Relaxed structures: Mg2ZrRh

One point defect at a time was put into Mg2ZrRh: Rh-on-Mg antisite (12-fold site); Zr vacancy; Rh vacancy. The perfect cell has 32 atoms. Its lattice was held, and the atoms relaxed.

Mg2ZrRh (C2/m), relaxed in r2SCAN:
{"group": "C2/m", "cell": {"a": 6.126, "b": 6.126, "c": 8.848, "beta": 110.25}, "sites": [["Mg", "4e", 0.25, 0.25, 0], ["Mg", "4i", 0.1443, 0, 0.2885], ["Rh", "4h", 0, 0.2499, 0.5], ["Zr", "4i", 0.1492, 0.5, 0.2985]]}

Mg2ZrRh (C2/m), relaxed in PBEsol:
{"group": "C2/m", "cell": {"a": 6.076, "b": 6.076, "c": 8.808, "beta": 110.18}, "sites": [["Mg", "4e", 0.25, 0.25, 0], ["Mg", "4i", 0.1439, 0, 0.288], ["Rh", "4h", 0, 0.2501, 0.5], ["Zr", "4i", 0.1489, 0.5, 0.2977]]}

Mg2ZrRh (C2/m), relaxed in r2SCAN+rVV10:
{"group": "C2/m", "cell": {"a": 6.104, "b": 6.104, "c": 8.832, "beta": 110.22}, "sites": [["Mg", "4e", 0.25, 0.25, 0], ["Mg", "4i", 0.1442, 0, 0.2884], ["Rh", "4h", 0, 0.2501, 0.5], ["Zr", "4i", 0.1491, 0.5, 0.298]]}

A neutral Rh-on-Mg antisite (12-fold site) in Mg2ZrRh (C2/m), 32-atom cell, relaxed in r2SCAN:
32
Lattice="-8.6631 0 0 0 8.6631 0 2.1658 2.1658 -8.3006" pbc="T T T"
Mg -4.504 6.613 -8.297
Mg 0.171 6.619 -8.296
Mg -2.176 2.13 -5.923
Mg -6.486 2.154 -5.945
Mg -6.499 6.51 -5.939
Mg -2.165 6.533 -5.917
Zr 0.087 8.684 -5.862
Zr -4.331 4.343 -5.797
Zr 0 4.309 -5.817
Zr -4.415 8.653 -5.846
Rh -4.344 2.159 -4.155
Rh 0.012 2.159 -4.159
Rh 0.01 6.504 -4.192
Rh -2.152 8.657 -4.154
Rh -6.509 4.338 -4.141
Rh -2.154 4.338 -4.146
Rh -4.345 6.504 -4.147
Rh -6.507 8.656 -4.109
Zr -6.498 2.188 -2.484
Zr -2.166 2.155 -2.503
Zr -2.082 6.507 -2.455
Mg -0.012 4.343 -2.356
Mg -4.321 4.368 -2.378
Zr -6.584 6.476 -2.438
Mg -4.333 8.628 -2.383
Mg 0.002 8.65 -2.361
Mg -4.332 2.166 0
Mg 0 2.166 0
Mg -4.332 6.497 0
Rh 0 6.497 0
Mg -6.669 8.541 -0.005
Mg -1.993 8.547 -0.003

A neutral Rh-on-Mg antisite (12-fold site) in Mg2ZrRh (C2/m), 32-atom cell, relaxed in PBEsol:
32
Lattice="-8.5926 0 0 0 8.5926 0 2.1481 2.1481 -8.2672" pbc="T T T"
Mg -4.46 6.56 -8.265
Mg 0.163 6.566 -8.264
Mg -6.433 2.136 -5.928
Mg -2.158 2.114 -5.903
Mg -6.447 6.458 -5.925
Mg -2.147 6.478 -5.899
Zr -4.295 4.308 -5.779
Zr -0.001 4.275 -5.798
Zr -4.376 8.582 -5.829
Zr 0.083 8.612 -5.846
Rh 0.01 6.452 -4.17
Rh -4.308 2.141 -4.14
Rh 0.012 2.141 -4.142
Rh -6.456 4.304 -4.125
Rh -2.136 4.303 -4.128
Rh -4.31 6.452 -4.13
Rh -6.455 8.585 -4.097
Rh -2.134 8.585 -4.137
Zr -2.149 2.136 -2.488
Zr -6.444 2.17 -2.469
Mg -4.287 4.33 -2.364
Zr -6.527 6.425 -2.421
Zr -2.068 6.455 -2.439
Mg -4.298 8.559 -2.368
Mg -0.011 4.309 -2.339
Mg 0.002 8.579 -2.342
Mg -4.296 2.148 0
Mg 0 2.148 0
Mg -4.296 6.444 0
Rh 0 6.444 0
Mg -6.607 8.471 -0.003
Mg -1.984 8.477 -0.002

A neutral Zr vacancy in Mg2ZrRh (C2/m), 32-atom cell, relaxed in r2SCAN:
31
Lattice="-8.6631 0 0 0 8.6631 0 2.1658 2.1658 -8.3006" pbc="T T T"
Mg -0.006 2.162 -8.276
Mg 0.002 6.503 -8.26
Mg -6.501 8.657 -8.276
Mg -2.16 8.665 -8.26
Mg -6.501 2.162 -5.91
Mg -2.164 2.16 -5.869
Mg -6.503 6.499 -5.869
Mg -2.163 6.5 -5.896
Zr -4.346 4.317 -5.804
Zr 0.014 4.314 -5.761
Zr -4.349 8.677 -5.761
Zr 0.016 8.679 -5.763
Rh -2.172 4.322 -4.241
Rh -4.341 6.491 -4.241
Rh 0.004 6.491 -4.221
Rh -2.172 8.667 -4.221
Rh -4.374 2.173 -4.107
Rh 0.042 2.172 -4.08
Rh -6.491 4.289 -4.107
Rh -6.491 8.705 -4.08
Zr -2.18 2.166 -2.557
Zr -6.497 6.483 -2.557
Zr -6.48 2.183 -2.429
Mg -4.16 4.503 -2.416
Mg -0.164 4.484 -2.414
Mg -4.179 8.499 -2.414
Mg -0.151 8.512 -2.413
Mg -4.308 2.162 -0.028
Mg -0.023 2.173 -0.038
Mg -6.501 4.355 -0.028
Mg -6.49 8.64 -0.038

A neutral Zr vacancy in Mg2ZrRh (C2/m), 32-atom cell, relaxed in PBEsol:
31
Lattice="-8.5926 0 0 0 8.5926 0 2.1481 2.1481 -8.2672" pbc="T T T"
Mg -0.006 2.145 -8.238
Mg 0.005 6.451 -8.231
Mg -6.447 8.587 -8.238
Mg -2.142 8.598 -8.231
Mg -6.448 2.145 -5.894
Mg -2.146 6.446 -5.899
Mg -2.147 2.144 -5.845
Zr -4.308 4.285 -5.783
Mg -6.449 6.446 -5.845
Zr 0.011 4.283 -5.747
Zr -4.31 8.604 -5.747
Zr 0.012 8.605 -5.746
Rh -2.153 4.299 -4.216
Rh -4.294 6.439 -4.216
Rh -0.008 6.438 -4.199
Rh -2.155 8.585 -4.199
Rh -4.341 2.154 -4.091
Rh 0.044 2.154 -4.068
Rh -6.439 4.251 -4.091
Rh -6.438 8.636 -4.068
Zr -2.16 2.148 -2.547
Zr -6.444 6.433 -2.547
Zr -6.431 2.162 -2.406
Mg -0.155 4.442 -2.395
Mg -4.135 4.458 -2.398
Mg -4.151 8.437 -2.395
Mg -0.146 8.446 -2.394
Mg -4.275 2.142 -0.034
Mg -0.02 2.155 -0.036
Mg -6.45 4.317 -0.034
Mg -6.437 8.572 -0.036

A neutral Rh vacancy in Mg2ZrRh (C2/m), 32-atom cell, relaxed in r2SCAN:
{"group": "C2", "cell": {"a": 12.251, "b": 12.251, "c": 8.848, "beta": 110.25}, "sites": [["Mg", "4c", 0.0736, 0.0031, 0.2857], ["Mg", "4c", 0.075, 0.5019, 0.2864], ["Mg", "4c", 0.1223, 0.3742, 0.9933], ["Mg", "4c", 0.1247, 0.1265, 0.003], ["Mg", "4c", 0.1254, 0.6237, 0.9969], ["Mg", "4c", 0.1275, 0.876, 0.005], ["Mg", "4c", 0.1808, 0.2468, 0.7138], ["Mg", "4c", 0.1818, 0.7482, 0.7134], ["Rh", "2b", 0, 0.1198, 0.5], ["Rh", "2b", 0, 0.6295, 0.5], ["Rh", "2b", 0, 0.8753, 0.5], ["Rh", "4c", 0.2449, 0.8754, 0.498], ["Rh", "4c", 0.2492, 0.6247, 0.4976], ["Zr", "4c", 0.07, 0.7526, 0.2942], ["Zr", "4c", 0.0761, 0.2548, 0.3232], ["Zr", "4c", 0.1645, 0.4955, 0.6788], ["Zr", "4c", 0.174, 0.9969, 0.7074]]}

A neutral Rh vacancy in Mg2ZrRh (C2/m), 32-atom cell, relaxed in PBEsol:
{"group": "C2", "cell": {"a": 12.152, "b": 12.152, "c": 8.808, "beta": 110.18}, "sites": [["Mg", "4c", 0.073, 0.0028, 0.2846], ["Mg", "4c", 0.0743, 0.5009, 0.2884], ["Mg", "4c", 0.1221, 0.3743, 0.9931], ["Mg", "4c", 0.1247, 0.1266, 0.0025], ["Mg", "4c", 0.1254, 0.6237, 0.9975], ["Mg", "4c", 0.1276, 0.8758, 0.0051], ["Mg", "4c", 0.1793, 0.2479, 0.712], ["Mg", "4c", 0.1817, 0.7485, 0.7142], ["Rh", "2b", 0, 0.1189, 0.5], ["Rh", "2b", 0, 0.6301, 0.5], ["Rh", "2b", 0, 0.8753, 0.5], ["Rh", "4c", 0.2441, 0.8754, 0.498], ["Rh", "4c", 0.249, 0.6247, 0.4966], ["Zr", "4c", 0.0698, 0.7524, 0.2927], ["Zr", "4c", 0.0766, 0.254, 0.3218], ["Zr", "4c", 0.1659, 0.4964, 0.6808], ["Zr", "4c", 0.1746, 0.9971, 0.7088]]}

A neutral Rh vacancy in Mg2ZrRh (C2/m), 32-atom cell, relaxed in r2SCAN+rVV10:
{"group": "C2", "cell": {"a": 12.208, "b": 12.208, "c": 8.832, "beta": 110.22}, "sites": [["Mg", "4c", 0.0736, 0.0033, 0.2853], ["Mg", "4c", 0.075, 0.502, 0.2863], ["Mg", "4c", 0.1222, 0.3741, 0.9934], ["Mg", "4c", 0.1247, 0.1265, 0.0031], ["Mg", "4c", 0.1254, 0.6236, 0.9969], ["Mg", "4c", 0.1276, 0.876, 0.0052], ["Mg", "4c", 0.1808, 0.2467, 0.714], ["Mg", "4c", 0.182, 0.748, 0.7137], ["Rh", "2b", 0, 0.1195, 0.5], ["Rh", "2b", 0, 0.6297, 0.5], ["Rh", "2b", 0, 0.8753, 0.5], ["Rh", "4c", 0.2446, 0.8754, 0.4979], ["Rh", "4c", 0.2491, 0.6247, 0.4974], ["Zr", "4c", 0.0697, 0.7527, 0.2933], ["Zr", "4c", 0.0759, 0.2551, 0.3231], ["Zr", "4c", 0.1644, 0.4953, 0.6792], ["Zr", "4c", 0.1741, 0.9968, 0.7081]]}
